Crystal record: BaSrCa2N2Cl2 (R3m)

BaSrCa2N2Cl2 was modelled from SrCaNCl (R3m; itself made from Sr2NCl by substitution) by making a 1 + 1 superlattice of Sr and Ba (0001) planes.

How was it computed?
The DFT code relaxed the cell in PBE, with the DFT code's soft PAW datasets, plane waves to 420 eV, Gaussian smearing of 0.02 eV. That geometry also served for the hybrid B3LYP. A copy was also relaxed with the machine-learned potential PET-MAD-S 1.6+D3(BJ).

Computing times, on virtual CPUs of a shared Intel Xeon (Granite Rapids) server
Method | k-points | One run
PBE | 7×7×7 | 38 s on 1 CPU
r2SCAN+rVV10 | 7×7×7 | 91 s on 1 CPU
B3LYP | 4×4×4 | 2.9 min on 2 CPUs
PET-MAD-S 1.6+D3(BJ) | n/a | under 1 s on 1 CPU
One run is the wall time to compute the 8-atom cell from scratch, at fixed geometry with those k-points, plus any analysis of its bands, orbitals and charges, which differs between methods.

Where are the atoms?
{"space_group": "R3m (No. 160, hexagonal axes)", "abc_angstrom": [3.822, 3.822, 42.361], "angles": [90, 90, 120], "sites": [["N", "3a", 0, 0, 0.2556], ["N", "3a", 0, 0, 0.7505], ["Cl", "3a", 0, 0, 0.9983], ["Cl", "3a", 0, 0, 0.4933], ["Ca", "3a", 0, 0, 0.6178], ["Ca", "3a", 0, 0, 0.1129], ["Ba", "3a", 0, 0, 0.8862], ["Sr", "3a", 0, 0, 0.3856]]}

What does the calculation predict?
Property | PBE | B3LYP | PET-MAD-S 1.6+D3(BJ)
Band gap (eV) | 1.57 | 2.99 | n/a
Formation energy (eV/atom) | −1.454 | n/a | −1.798
Volume per atom (Å³) | 22.33 | n/a | 21.62
Mean static permittivity | 18.1 | n/a | n/a
Bulk modulus (GPa) | 50 | n/a | 55

In PBE the gap is direct in this ordered cell; the valence edge is mainly N p; the conduction edge is mainly Ba d and Ca d.

What is known of its stability?
At 0 K, PBE finds no imaginary vibration at the zone centre.